Crystal record: NbCo4Al3 (I4/mmm)

This crystal was built from TaCo4Al3 (I4/mmm) by replacing Ta by Nb.

We optimised the atoms and lattice with plane-wave PBEsol in VASP, keeping the symmetry. We then ran r2SCAN+SOC (VASP) on the result. For comparison we relaxed it with the machine-learned potential SevenNet-l3i5.

Computing times, on virtual CPUs of a shared Intel Xeon server
Method | k-points | One run
PBEsol (VASP) | 9×9×9 | not given
r2SCAN+SOC (VASP) | 9×9×9 | not given
r2SCAN+rVV10 (VASP) | 9×9×9 | not given
SevenNet-l3i5 | n/a | under 1 s on 1 CPU
PBEsol+DMFT (w2dynamics) | 10×10×10 | 16 min on 8 CPUs
One run is the wall time to compute the 8-atom cell from scratch, at fixed geometry with those k-points, plus any analysis of its bands, orbitals and charges, which differs between methods. DMFT's k-points and times are for primitive cells, which can have fewer atoms, and one run covers its bands and all the iterations of its loop.

The anisotropy is the energy with the spins across an axis, as a mean over such directions, less that with them along it. Here that axis is the crystal's main axis of symmetry. It is the spin-orbit part alone, with no dipolar or shape energy, for a perfectly ordered crystal at 0 K, from the magnetic force theorem on a finer k-mesh than the one listed (in the first method, 16×16×16). In tests on 17 metals, PBEsol gave the measured sign for 16, but came within a factor of two for only 10. Bulk NbCo4Al3 was computed with parallel spins. At its relaxed geometry under PBEsol, the lower of two antiparallel starts ends within 15 meV per magnetic atom, so the true order is left open.

The crystal is tetragonal (I4/mmm). Its primitive cell in extended XYZ format, in Å:
8
Lattice="0 -4.0851 0 -4.0851 0 0 2.0425 -2.0425 -5.7762" pbc="T T T"
Al -2.043 -2.043 0
Al -2.043 -2.043 -2.862
Al 0 -4.085 -2.914
Co -2.043 -4.085 -4.307
Co 0 -2.043 -1.469
Co 0 -2.043 -4.307
Co -2.043 -4.085 -1.469
Nb 0 0 0

At 0 K, SevenNet-l3i5 finds no imaginary vibration in a supercell of 64 atoms.

Property | Method and value
Formation energy (eV/atom) | PBEsol gives −0.526, SevenNet-l3i5 gives −0.520
Spin moment per atom (μB) | PBEsol gives 0.26, r2SCAN+SOC gives 0.28
Volume per atom (Å³) | PBEsol gives 12.05, SevenNet-l3i5 gives 12.51
Magnetocrystalline anisotropy (positive for an easy axis), in meV/atom | PBEsol gives 0.020

It has no band gap in PBEsol, and the states at the Fermi level are mainly Co d. Dynamical mean-field theory (PBEsol+DMFT in w2dynamics; U = 7.3 eV and J = 0.88 eV on Co d; U = 3 eV and J = 0.48 eV on Nb d) describes the paramagnet at 600 K. Such results depend on U and J. The paramagnet is a Fermi liquid. It has a mass enhancement of 1.6 and no large unscreened d moment.